Computed properties of HgInBr4 (P-1)

This crystal was built from HgGaBr4 (P-1; itself made from HgGaCl4 by substitution) by replacing Ga by In.

VASP relaxed the cell in r2SCAN+D3(BJ), with PBE PAW potentials (Br, In_d, Hg), a 450 eV cutoff, Gaussian smearing of 0.02 eV. That geometry also served for G0W0@r2SCAN (VASP). A copy was also relaxed with rev-vdW-DF2 (VASP).

Computing times, on virtual CPUs of a shared AMD EPYC server
Method | k-points | One run
r2SCAN+D3(BJ) (VASP) | 5×4×3 | not given
r2SCAN+D3(BJ) (GPAW) | 5×4×3 | 19 min on 8 CPUs
rev-vdW-DF2 (VASP) | 5×4×3 | not given
r2SCAN+rVV10 (VASP) | 5×4×3 | not given
TASK (GPAW) | 5×4×3 | 5.7 min on 8 CPUs
DD-r2SCANH (VASP) | 3×3×2 | not given
HSE06+D3(BJ) (VASP) | 3×3×2 | not given
G0W0@r2SCAN (VASP) | 2×2×2 | not given
One run is the wall time to compute the 12-atom cell from scratch, at fixed geometry with those k-points, plus any analysis of its bands, orbitals and charges, which differs between methods. One run of DD-r2SCANH (VASP) leaves out the run for its permittivity. Semilocal runs correct the energies, forces and stresses of HSE06+D3(BJ) (VASP) for a coarse k-mesh, and a single run's time leaves them out.

The G0W0@r2SCAN gap is rough, as its basis and k-mesh aren't fully converged. Spin-orbit coupling is left out of the properties listed below, though the crystal holds Hg. The formation energy's elemental references include the Br2 molecule.

data_HgInBr4
_symmetry_space_group_name_H-M 'P-1'
_symmetry_Int_Tables_number 2
_cell_length_a 6.783
_cell_length_b 7.033
_cell_length_c 9.851
_cell_angle_alpha 83.08
_cell_angle_beta 74.24
_cell_angle_gamma 61.62
loop_
_atom_site_label
_atom_site_fract_x
_atom_site_fract_y
_atom_site_fract_z
In1 0.6216 0.1494 0.2442
Br1 0.2282 0.49 0.3301
Br2 0.3244 0.8284 0.0179
Br3 0.9092 0.1861 0.3372
Br4 0.4111 0.188 0.6707
Hg1 0.0519 0.4963 0.1184

Property | r2SCAN+D3(BJ) | G0W0@r2SCAN | rev-vdW-DF2
Band gap (eV) | 2.61 | 4.07 | 2.01
Formation energy (eV/atom) | −0.979 | n/a | −0.860
Volume per atom (Å³) | 33.16 | n/a | 33.12
Harmonic-mean electron mass (m_e) | 0.933 | n/a | 0.789

In r2SCAN+D3(BJ) the gap is indirect; the valence edge is mainly Br p and Hg s; the conduction edge is mainly Hg s and Br p. TASK in the program GPAW disagrees on the harmonic-mean electron mass, giving 1.626 m_e.

At 0 K, the machine-learned potential MACE-MPA-0+D3(BJ) finds no imaginary vibration in a supercell of 48 atoms.